Orthorhombic Zn2AsN3 from first principles

This crystal was derived from Zn2PN3 (Cmc21) by replacing P by As.

The geometry is from r2SCAN (our DFT code, 500 eV cutoff) under symmetry constraints. Single-point runs followed with the hybrid HSE06 (VASP). Values from PBEsol (our DFT code) follow a separate relaxation.

Computing times, on virtual CPUs of a shared AMD EPYC server
Method | k-points | One run
r2SCAN (our DFT code) | 5×5×5 | 53 s on 1 CPU
PBEsol (our DFT code) | 5×5×5 | 32 s on 1 CPU
r2SCAN+D3(BJ) (our DFT code) | 5×5×5 | 71 s on 1 CPU
MS-PBEl (VASP) | 5×5×5 | not given
M08-HX (VASP) | 3×3×3 | not given
HSE06 (VASP) | 3×3×3 | not given
One run is the wall time to compute the 12-atom cell from scratch, at fixed geometry with those k-points, plus any analysis of its bands, orbitals and charges, which differs between methods.

data_Zn2AsN3
_symmetry_space_group_name_H-M 'Cmc21'
_symmetry_Int_Tables_number 36
_cell_length_a 9.595
_cell_length_b 5.575
_cell_length_c 5.154
_cell_angle_alpha 90
_cell_angle_beta 90
_cell_angle_gamma 90
loop_
_atom_site_label
_atom_site_fract_x
_atom_site_fract_y
_atom_site_fract_z
N1 0 0.6396 0.15
N2 0.1534 0.1847 0.1075
As1 0 0.3336 0.0113
Zn1 0.1676 0.1597 0.4972

Zn has 4 N at 2.01 to 2.11 Å; As has 4 N at 1.76 to 1.87 Å.

Property | Method and value
Band gap (eV) | r2SCAN gives 1.94, HSE06 gives 3.00, PBEsol gives 1.47
Formation energy (eV/atom) | r2SCAN gives −0.100, PBEsol gives −0.053
Volume per atom (Å³) | r2SCAN gives 11.49, PBEsol gives 11.43
Mean static permittivity | r2SCAN gives 10.8, PBEsol gives 11.4
Bulk modulus (GPa) | PBEsol gives 166
Harmonic-mean electron mass (m_e) | r2SCAN gives 0.198, PBEsol gives 0.181

In r2SCAN the gap is indirect; the valence edge is mainly N p; the conduction edge is mainly N s and Zn s. M08-HX typically makes a semiconductor's gap 2.1 eV too wide. The hybrid M08-HX in the program VASP disagrees on the band gap, giving 6.18 eV. MS-PBEl in the program VASP disagrees on the formation energy, giving 0.147 eV/atom.

At 0 K, r2SCAN finds no imaginary vibration at the zone centre.